Computed properties of Ta4VC5 (Immm)

The starting structure is that of TaC (Fm-3m), with 1/5 of the Ta replaced by V in one ordered arrangement.

Method
We optimised the atoms and lattice with plane-wave PBEsol in VASP, keeping the symmetry. For comparison we relaxed it with the machine-learned potential PET-OMat-S.

Computing times, on virtual CPUs of a shared server
Method | k-points | One run
PBEsol (VASP) | 11×11×11 | 6.5 min on 2 CPUs
PET-OMat-S | n/a | under 1 s on 1 CPU
One run is the wall time to compute the 10-atom cell from scratch, at fixed geometry with those k-points, plus any analysis of its bands, orbitals and charges, which differs between methods.

The density of states is a broadened average over interpolated bands, and can be 20% or more from the value at the Fermi level itself. The formation energy's elemental references include diamond-cubic C. The k-mesh alone can make changes of about 3% in the density of states, so its trend here is hardly resolved.

Structure
data_Ta4VC5
_symmetry_space_group_name_H-M 'Immm'
_symmetry_Int_Tables_number 71
_cell_length_a 3.109
_cell_length_b 4.396
_cell_length_c 15.504
_cell_angle_alpha 90
_cell_angle_beta 90
_cell_angle_gamma 90
loop_
_atom_site_label
_atom_site_fract_x
_atom_site_fract_y
_atom_site_fract_z
C1 0.5 0 0.1998
C2 0 0.5 0.0957
C3 0.5 0 0
V1 0 0 0.5
Ta1 0 0 0.3019
Ta2 0 0 0.0977

Properties
Property | PBEsol | PET-OMat-S
Formation energy (eV/atom) | −0.616 | −0.586
Volume per atom (Å³) | 10.60 | 10.87
Bulk modulus (GPa) | n/a | 306
Density of states at E_F (states/eV per atom) | 0.40 | n/a

It has no band gap in PBEsol, and the states at the Fermi level are mainly V d and Ta d.

Stability
At 0 K, PET-OMat-S finds it unstable, with imaginary vibration in a supercell of 80 atoms (down to 109i cm⁻¹).